Relaxed structures: Rb2N3I

Films of Rb2N3I with (100) faces were cut to different thicknesses. Each has the bulk's composition, and bare surfaces. The in-plane lattice was held at the bulk's, and all atoms relaxed.

The (100) surface of Rb2N3I (P4/mbm), 6.2 Å film, relaxed in HSE06:
12
Lattice="6.3416 0 0 0 8.1777 0 0 0 17.7804" pbc="T T F"
N 5.257 4.089 6.723
I 0.057 0 7.224
N 6.287 4.089 7.258
Rb 3.221 2.113 7.477
Rb 3.221 6.065 7.477
N 0.982 4.089 7.815
N 4.153 4.089 9.965
Rb 0.05 2.113 10.303
Rb 0.05 6.065 10.303
N 3.116 4.089 10.522
I 3.228 0 10.557
N 2.086 4.089 11.057

The (100) surface of Rb2N3I (P4/mbm), 6.2 Å film, relaxed in PBEsol:
12
Lattice="6.2186 0 0 0 7.9751 0 0 0 17.7804" pbc="T T F"
N 5.151 3.988 6.707
I 0.06 0 7.252
N 6.161 3.988 7.304
Rb 3.163 2.055 7.508
Rb 3.163 5.92 7.508
N 0.959 3.988 7.923
N 4.068 3.988 9.858
Rb 0.053 2.055 10.273
Rb 0.053 5.92 10.273
I 3.169 0 10.529
N 3.051 3.988 10.477
N 2.042 3.988 11.074

The (100) surface of Rb2N3I (P4/mbm), 6.2 Å film, relaxed in r2SCAN:
12
Lattice="6.2906 0 0 0 8.0589 0 0 0 17.7804" pbc="T T F"
N 5.237 4.029 6.705
I 0.056 0 7.207
N 6.235 4.029 7.312
Rb 3.197 2.083 7.496
Rb 3.197 5.976 7.496
N 0.951 4.029 7.938
N 4.096 4.029 9.842
Rb 0.051 2.083 10.284
Rb 0.051 5.976 10.284
N 3.089 4.029 10.469
I 3.201 0 10.573
N 2.092 4.029 11.075

The (100) surface of Rb2N3I (P4/mbm), 9.3 Å film, relaxed in HSE06:
18
Lattice="6.3416 0 0 0 8.1777 0 0 0 20.8897" pbc="T T F"
N 5.284 4.089 6.65
I 0.016 0 7.26
N 6.277 4.089 7.251
Rb 3.192 2.126 7.361
Rb 3.192 6.052 7.361
N 0.937 4.089 7.869
N 4.051 4.089 9.676
I 3.171 0 10.445
Rb 0 2.15 10.445
N 3.171 4.089 10.445
Rb 0 6.028 10.445
N 2.29 4.089 11.213
N 5.404 4.089 13.021
Rb 3.15 2.126 13.529
Rb 3.15 6.052 13.529
I 6.326 0 13.63
N 0.065 4.089 13.639
N 1.058 4.089 14.239

The (100) surface of Rb2N3I (P4/mbm), 9.3 Å film, relaxed in PBEsol:
18
Lattice="6.2186 0 0 0 7.9751 0 0 0 20.8897" pbc="T T F"
N 5.165 3.988 6.685
I 0.009 0 7.332
N 6.145 3.988 7.33
Rb 3.121 2.063 7.42
Rb 3.121 5.912 7.42
N 0.916 3.988 7.992
N 3.978 3.988 9.645
I 3.109 0 10.445
Rb 0 2.1 10.445
N 3.109 3.988 10.445
Rb 0 5.875 10.445
N 2.24 3.988 11.245
N 5.303 3.988 12.898
Rb 3.097 2.063 13.469
Rb 3.097 5.912 13.469
I 6.21 0 13.558
N 0.074 3.988 13.56
N 1.054 3.988 14.205

The (100) surface of Rb2N3I (P4/mbm), 9.3 Å film, relaxed in r2SCAN:
18
Lattice="6.2906 0 0 0 8.0589 0 0 0 20.8897" pbc="T T F"
N 5.259 4.029 6.683
I 0.007 0 7.254
N 6.224 4.029 7.34
Rb 3.155 2.091 7.385
Rb 3.155 5.968 7.385
N 0.911 4.029 8.012
N 4.003 4.029 9.64
I 3.145 0 10.445
Rb 0 2.131 10.445
N 3.145 4.029 10.445
Rb 0 5.928 10.445
N 2.287 4.029 11.25
N 5.38 4.029 12.877
Rb 3.136 2.091 13.505
N 0.066 4.029 13.55
Rb 3.136 5.968 13.505
I 6.284 0 13.636
N 1.031 4.029 14.207

The (100) surface of Rb2N3I (P4/mbm), 12.4 Å film, relaxed in HSE06:
24
Lattice="6.3416 0 0 0 8.1777 0 0 0 23.999" pbc="T T F"
N 5.289 4.089 6.629
I 0.031 0 7.206
N 6.277 4.089 7.237
Rb 3.2 2.123 7.354
Rb 3.2 6.055 7.354
N 0.934 4.089 7.862
N 4.019 4.089 9.653
I 3.203 0 10.448
Rb 0.028 2.16 10.357
Rb 0.028 6.017 10.357
N 3.173 4.089 10.46
N 2.325 4.089 11.264
N 5.496 4.089 12.735
N 0.002 4.089 13.539
I 0.033 0 13.551
Rb 3.199 2.16 13.642
Rb 3.199 6.017 13.642
N 0.849 4.089 14.346
N 4.105 4.089 16.137
Rb 0.029 2.123 16.645
Rb 0.029 6.055 16.645
I 3.202 0 16.793
N 3.107 4.089 16.763
N 2.118 4.089 17.37

The (100) surface of Rb2N3I (P4/mbm), 12.4 Å film, relaxed in PBEsol:
24
Lattice="6.2186 0 0 0 7.9751 0 0 0 23.999" pbc="T T F"
N 5.173 3.988 6.694
I 0.026 0 7.305
N 6.154 3.988 7.337
Rb 3.136 2.059 7.444
Rb 3.136 5.916 7.444
N 0.926 3.988 7.998
N 3.958 3.988 9.664
Rb 0.032 2.104 10.389
Rb 0.032 5.872 10.389
I 3.146 0 10.486
N 3.111 3.988 10.489
N 2.263 3.988 11.312
N 5.372 3.988 12.687
I 0.037 0 13.513
N 0.002 3.988 13.51
Rb 3.141 2.104 13.61
Rb 3.141 5.872 13.61
N 0.848 3.988 14.335
N 4.035 3.988 16.001
Rb 0.027 2.059 16.555
Rb 0.027 5.916 16.555
I 3.136 0 16.694
N 3.045 3.988 16.662
N 2.063 3.988 17.305

The (100) surface of Rb2N3I (P4/mbm), 12.4 Å film, relaxed in r2SCAN:
24
Lattice="6.2906 0 0 0 8.0589 0 0 0 23.999" pbc="T T F"
N 5.262 4.029 6.677
I 0.025 0 7.213
N 6.234 4.029 7.325
Rb 3.17 2.086 7.391
Rb 3.17 5.973 7.391
N 0.926 4.029 7.988
N 3.982 4.029 9.653
Rb 0.03 2.133 10.37
Rb 0.03 5.926 10.37
I 3.179 0 10.463
N 3.143 4.029 10.478
N 2.302 4.029 11.301
N 5.447 4.029 12.698
I 0.034 0 13.536
N 6.288 4.029 13.521
Rb 3.175 2.133 13.629
Rb 3.175 5.926 13.629
N 0.837 4.029 14.346
N 4.072 4.029 16.011
Rb 0.025 2.086 16.608
Rb 0.025 5.973 16.608
N 3.088 4.029 16.674
I 3.17 0 16.786
N 2.117 4.029 17.322

The (100) surface of Rb2N3I (P4/mbm), 15.5 Å film, relaxed in HSE06:
30
Lattice="6.3416 0 0 0 8.1777 0 0 0 27.1083" pbc="T T F"
N 5.272 4.089 6.607
I 0.011 0 7.172
N 6.261 4.089 7.215
Rb 3.18 2.123 7.319
Rb 3.18 6.054 7.319
N 0.917 4.089 7.841
N 4.008 4.089 9.623
Rb 0.008 2.159 10.344
Rb 0.008 6.019 10.344
I 3.179 0 10.411
N 3.159 4.089 10.426
N 2.308 4.089 11.228
N 5.515 4.089 12.727
I 0 0 13.554
Rb 3.171 2.161 13.554
N 0 4.089 13.554
Rb 3.171 6.017 13.554
N 0.826 4.089 14.382
N 4.034 4.089 15.881
I 3.163 0 16.697
N 3.182 4.089 16.682
Rb 6.333 2.159 16.764
Rb 6.333 6.019 16.764
N 2.334 4.089 17.485
N 5.424 4.089 19.268
Rb 3.161 2.123 19.789
Rb 3.161 6.054 19.789
I 6.33 0 19.936
N 0.081 4.089 19.894
N 1.069 4.089 20.501

The (100) surface of Rb2N3I (P4/mbm), 15.5 Å film, relaxed in PBEsol:
30
Lattice="6.2186 0 0 0 7.9751 0 0 0 27.1083" pbc="T T F"
N 5.157 3.988 6.696
I 0.012 0 7.312
N 6.138 3.988 7.34
Rb 3.119 2.06 7.439
Rb 3.119 5.915 7.439
N 0.91 3.988 8
N 3.95 3.988 9.663
Rb 0.011 2.102 10.408
Rb 0.011 5.873 10.408
I 3.12 0 10.474
N 3.099 3.988 10.482
N 2.246 3.988 11.299
N 5.387 3.988 12.715
I 0 0 13.554
Rb 3.109 2.102 13.554
N 0 3.988 13.554
Rb 3.109 5.874 13.554
N 0.832 3.988 14.393
N 3.973 3.988 15.809
I 3.099 0 16.635
N 3.12 3.988 16.626
Rb 6.207 2.102 16.7
Rb 6.207 5.873 16.7
N 2.269 3.988 17.446
N 5.309 3.988 19.108
Rb 3.099 2.06 19.669
Rb 3.099 5.915 19.669
I 6.207 0 19.796
N 0.08 3.988 19.769
N 1.061 3.988 20.412

The (100) surface of Rb2N3I (P4/mbm), 15.5 Å film, relaxed in r2SCAN:
30
Lattice="6.2906 0 0 0 8.0589 0 0 0 27.1083" pbc="T T F"
N 5.249 4.029 6.66
I 0.008 0 7.197
N 6.218 4.029 7.31
Rb 3.152 2.088 7.365
Rb 3.152 5.971 7.365
N 0.909 4.029 7.976
N 3.973 4.029 9.632
I 3.153 0 10.427
Rb 0.009 2.13 10.369
Rb 0.009 5.929 10.369
N 3.129 4.029 10.452
N 2.282 4.029 11.269
N 5.464 4.029 12.716
I 0 0 13.554
Rb 3.145 2.13 13.554
N 0 4.029 13.554
Rb 3.145 5.929 13.554
N 0.826 4.029 14.392
N 4.008 4.029 15.839
I 3.138 0 16.681
Rb 6.282 2.13 16.74
N 3.162 4.029 16.656
Rb 6.282 5.929 16.74
N 2.318 4.029 17.476
N 5.382 4.029 19.132
Rb 3.138 2.088 19.743
Rb 3.138 5.971 19.743
N 0.073 4.029 19.798
I 6.283 0 19.911
N 1.042 4.029 20.448
